Relaxed structures: Ca2O2Cl3

A uniaxial stress strained Ca2O2Cl3 along [100]. Positive strain is tensile. Indices refer to the conventional cell of the ordered crystal (C2/m). The atoms and the rest of the lattice relaxed, so that the only stress is the imposed one.

Ca2O2Cl3 (C2/m), relaxed in HSE06:
{"group": "C2/m", "cell": {"a": 12.742, "b": 4.016, "c": 6.508, "beta": 103.06}, "sites": [["Ca", "4i", 0.1151, 0.5, 0.3182], ["Cl", "2c", 0, 0, 0.5], ["Cl", "4i", 0.2483, 0.5, 0.7281], ["O", "4g", 0, 0.3353, 0]]}

Ca2O2Cl3 (C2/m), -1% uniaxial strain along [100], relaxed in r2SCAN (doubtful: two programs disagree under PBEsol):
{"group": "C2/m", "cell": {"a": 12.276, "b": 4.051, "c": 6.148, "beta": 97.83}, "sites": [["Ca", "4i", 0.1217, 0.5, 0.3048], ["Cl", "2c", 0, 0, 0.5], ["Cl", "4i", 0.2351, 0.5, 0.7394], ["O", "4g", 0, 0.3342, 0]]}

Ca2O2Cl3 (C2/m), -1% uniaxial strain along [100], relaxed in PBEsol (doubtful: two programs disagree under PBEsol):
{"group": "C2/m", "cell": {"a": 12.248, "b": 3.997, "c": 6.252, "beta": 100.03}, "sites": [["Ca", "4i", 0.119, 0.5, 0.3117], ["Cl", "2c", 0, 0, 0.5], ["Cl", "4i", 0.2393, 0.5, 0.7348], ["O", "4g", 0, 0.3322, 0]]}

Ca2O2Cl3 (C2/m), -1% uniaxial strain along [100], relaxed in HSE06:
{"group": "C2/m", "cell": {"a": 12.611, "b": 4.023, "c": 6.518, "beta": 102.66}, "sites": [["Ca", "4i", 0.1152, 0.5, 0.3169], ["Cl", "2c", 0, 0, 0.5], ["Cl", "4i", 0.2466, 0.5, 0.7276], ["O", "4g", 0, 0.3356, 0]]}

Ca2O2Cl3 (C2/m), -2% uniaxial strain along [100], relaxed in r2SCAN (doubtful: two programs disagree under PBEsol):
{"group": "C2/m", "cell": {"a": 12.154, "b": 4.061, "c": 6.159, "beta": 97.48}, "sites": [["Ca", "4i", 0.1219, 0.5, 0.3038], ["Cl", "2c", 0, 0, 0.5], ["Cl", "4i", 0.2337, 0.5, 0.7393], ["O", "4g", 0, 0.3346, 0]]}

Ca2O2Cl3 (C2/m), -2% uniaxial strain along [100], relaxed in PBEsol (doubtful: two programs disagree under PBEsol):
{"group": "C2/m", "cell": {"a": 12.126, "b": 4.007, "c": 6.252, "beta": 99.56}, "sites": [["Ca", "4i", 0.1194, 0.5, 0.3102], ["Cl", "2c", 0, 0, 0.5], ["Cl", "4i", 0.2376, 0.5, 0.7347], ["O", "4g", 0, 0.3326, 0]]}

Ca2O2Cl3 (C2/m), -2% uniaxial strain along [100], relaxed in HSE06:
{"group": "C2/m", "cell": {"a": 12.484, "b": 4.031, "c": 6.525, "beta": 102.24}, "sites": [["Ca", "4i", 0.1154, 0.5, 0.3156], ["Cl", "2c", 0, 0, 0.5], ["Cl", "4i", 0.245, 0.5, 0.7272], ["O", "4g", 0, 0.3359, 0]]}

Ca2O2Cl3 (C2/m), -3% uniaxial strain along [100], relaxed in r2SCAN (doubtful: two programs disagree under PBEsol):
{"group": "C2/m", "cell": {"a": 12.03, "b": 4.069, "c": 6.189, "beta": 97.39}, "sites": [["Ca", "4i", 0.1218, 0.5, 0.3036], ["Cl", "2c", 0, 0, 0.5], ["Cl", "4i", 0.2329, 0.5, 0.7386], ["O", "4g", 0, 0.335, 0]]}

Ca2O2Cl3 (C2/m), -3% uniaxial strain along [100], relaxed in PBEsol (doubtful: two programs disagree under PBEsol):
{"group": "C2/m", "cell": {"a": 12.003, "b": 4.016, "c": 6.268, "beta": 99.27}, "sites": [["Ca", "4i", 0.1195, 0.5, 0.3093], ["Cl", "2c", 0, 0, 0.5], ["Cl", "4i", 0.2363, 0.5, 0.7343], ["O", "4g", 0, 0.333, 0]]}

Ca2O2Cl3 (C2/m), -3% uniaxial strain along [100], relaxed in HSE06:
{"group": "C2/m", "cell": {"a": 12.355, "b": 4.04, "c": 6.527, "beta": 101.76}, "sites": [["Ca", "4i", 0.1157, 0.5, 0.314], ["Cl", "2c", 0, 0, 0.5], ["Cl", "4i", 0.2433, 0.5, 0.7269], ["O", "4g", 0, 0.3363, 0]]}

Ca2O2Cl3 (C2/m), -3% uniaxial strain along [100], other dimensions held, relaxed in r2SCAN (doubtful: two programs disagree under PBEsol):
{"group": "C2/m", "cell": {"a": 12.027, "b": 4.04, "c": 6.163, "beta": 98.24}, "sites": [["Ca", "4i", 0.1218, 0.5, 0.3064], ["Cl", "2c", 0, 0, 0.5], ["Cl", "4i", 0.2334, 0.5, 0.741], ["O", "4g", 0, 0.3338, 0]]}

Ca2O2Cl3 (C2/m), -3% uniaxial strain along [100], other dimensions held, relaxed in PBEsol (doubtful: two programs disagree under PBEsol):
{"group": "C2/m", "cell": {"a": 12.003, "b": 3.988, "c": 6.249, "beta": 100.27}, "sites": [["Ca", "4i", 0.1193, 0.5, 0.3125], ["Cl", "2c", 0, 0, 0.5], ["Cl", "4i", 0.2373, 0.5, 0.7371], ["O", "4g", 0, 0.3318, 0]]}

Ca2O2Cl3 (C2/m), -3% uniaxial strain along [100], other dimensions held, relaxed in HSE06:
{"group": "C2/m", "cell": {"a": 12.36, "b": 4.017, "c": 6.503, "beta": 102.79}, "sites": [["Ca", "4i", 0.1155, 0.5, 0.3174], ["Cl", "2c", 0, 0, 0.5], ["Cl", "4i", 0.2445, 0.5, 0.7298], ["O", "4g", 0, 0.3353, 0]]}
